Crystal record: Na6FeB4O10 (P-1)

The starting structure is that of Li6CuB4O10 (P-1), with Cu replaced by Fe, and Li replaced by Na.

VASP relaxed the atoms and the lattice in PBE+U, with PBE PAW potentials (B, O, Na_pv, Fe_pv), a 520 eV cutoff, Gaussian smearing of 0.05 eV, U = 5.3 eV on Fe d and 6×3×2 k-points along the computed cell's own vectors. r2SCAN was run once at that geometry, with no U, from the same starting spins. The spins are collinear and spin–orbit coupling is left out, so no moment has an orbital part. An atom's moment is the part within a sphere round it, so the atoms' moments needn't add up to the cell's. In a test, such moments on V to Ni lay typically 0.2 to 0.4 μB from measured ordered moments.

Computing times, on virtual CPUs of a shared server
Method | k-points | Work | Runs | Total CPU time
PBE+U (VASP) | 6×3×2 | 1 cell of 21 atoms, relaxed | 3 | 44 min
r2SCAN (VASP) | 6×3×2 | 1 cell of 21 atoms, fixed geometry | 1 | 55 min
A total includes any relaxation, mostly from another method's geometry, and further runs for band edges, spin states, other properties or references, whose cells and meshes can differ.

The atoms moved far, or the cell changed much in shape, as it relaxed. So its bonds may not be those of the starting structure. The relaxed crystal lies within 0.1 Å of the higher symmetry C2/m. In a test of crystals so near a higher symmetry, about one in twenty had stopped over 1 meV per atom short of its minimum. The PBE+U formation energy is against the pure elements, each relaxed by the same method but with no U on Fe. It includes the fitted corrections of Wang et al. (2021) that the Materials Project uses: −0.687 eV for each O and −2.256 eV for each Fe. In a test on known compounds, such values lay typically 0.05 eV per atom from measured enthalpies, and over 0.18 in one case of ten. It doesn't show whether the crystal is stable against other compounds.

The crystal is triclinic (P-1). Its 21-atom cell in POSCAR format:
Na6FeB4O10
1.0
3.8348 0.3552 0.2628
1.226 7.6336 0.4433
0.9912 2.6059 9.9804
B O Na Fe
4 10 6 1
Direct
0.2131 0.7751 0.7944
0.7869 0.2249 0.2056
0.0849 0.1406 0.6932
0.9151 0.8594 0.3068
0.1494 0.7711 0.9302
0.8506 0.2289 0.0698
0.0041 0.1863 0.8146
0.9959 0.8137 0.1854
0.1747 0.9513 0.6888
0.8253 0.0487 0.3112
0.3134 0.6221 0.7476
0.6866 0.3779 0.2524
0.0848 0.2703 0.568
0.9152 0.7297 0.432
0.3314 0.8158 0.5145
0.6686 0.1842 0.4855
0.9096 0.5158 0.6623
0.0904 0.4842 0.3377
0.3658 0.3434 0.9221
0.6342 0.6566 0.0779
0 0 0

Spin moments in μB, in the same order of atoms:
PBE+U: 0.00 0.00 0.00 0.00 0.04 0.04 0.04 0.04 0.00 0.00 0.00 0.00 0.00 0.00 0.00 0.00 0.00 0.00 0.00 0.00 3.74
r2SCAN: 0.00 0.00 0.00 0.00 0.06 0.06 0.06 0.06 0.00 0.00 0.01 0.01 0.00 0.00 0.00 0.00 0.00 0.00 0.00 0.00 3.66

Property | Method and value
Net spin moment of the 21-atom cell | PBE+U gives 4.00 μB, r2SCAN gives 4.00 μB
Formation energy | PBE+U gives −2.401 eV/atom
Volume | PBE+U gives 13.45 Å³ per atom

In PBE+U the state given has parallel spins, and a gap at the computed k-points. Its spins started with sizes of 5 μB on Fe. The crystal was relaxed from a start with parallel spins. No other order was tried, so the true one is left open. The relaxation kept the symmetry of the atoms and their starting spins. Any distortions of under 0.02 Å were then averaged out.